Relaxed structures: GaN

One point defect at a time was put into strained GaN: Ga-on-N antisite; Ga interstitial. The perfect cell has 36 atoms. Its lattice was held, and the atoms relaxed.

A neutral Ga-on-N antisite in GaN (P63mc), under +0.75% of biaxial strain in the (0001) plane, 36-atom cell, spin-polarized, relaxed in PBE:
{"group": "R3m", "cell": {"a": 9.728, "c": 15.678}, "sites": [["Ga", "3a", 0, 0, 0.2213], ["Ga", "3a", 0, 0, 0.5366], ["Ga", "3a", 0, 0, 0.6802], ["Ga", "3a", 0, 0, 0.8889], ["Ga", "9b", 0.2075, 0.415, 0.3996], ["Ga", "9b", 0.2211, 0.4422, 0.0528], ["Ga", "9b", 0.2221, 0.4442, 0.7233], ["Ga", "18c", 0, 0.3373, 0.8914], ["N", "3a", 0, 0, 0.016], ["N", "3a", 0, 0, 0.3482], ["N", "9b", 0.2188, 0.4375, 0.5232], ["N", "9b", 0.2189, 0.4377, 0.1762], ["N", "9b", 0.2219, 0.4437, 0.8495], ["N", "18c", 0.0037, 0.3336, 0.0161]]}

A neutral Ga interstitial in GaN (P63mc), under +0.75% of biaxial strain in the (0001) plane, 36-atom cell, relaxed in PBE:
{"group": "R3m", "cell": {"a": 9.728, "c": 15.678}, "sites": [["Ga", "3a", 0, 0, 0.5859], ["Ga", "9b", 0.1094, 0.5547, 0.5012], ["Ga", "9b", 0.1104, 0.2208, 0.1658], ["Ga", "9b", 0.1107, 0.5553, 0.1603], ["Ga", "9b", 0.2126, 0.4252, 0.3419], ["Ga", "9b", 0.2162, 0.1081, 0.0023], ["Ga", "9b", 0.2206, 0.4413, 0.9968], ["N", "9b", 0.1048, 0.5524, 0.2993], ["N", "9b", 0.1092, 0.2184, 0.2916], ["N", "9b", 0.11, 0.2201, 0.9588], ["N", "9b", 0.2174, 0.4347, 0.1204], ["N", "9b", 0.2215, 0.1108, 0.1277], ["N", "9b", 0.2217, 0.1109, 0.7967]]}
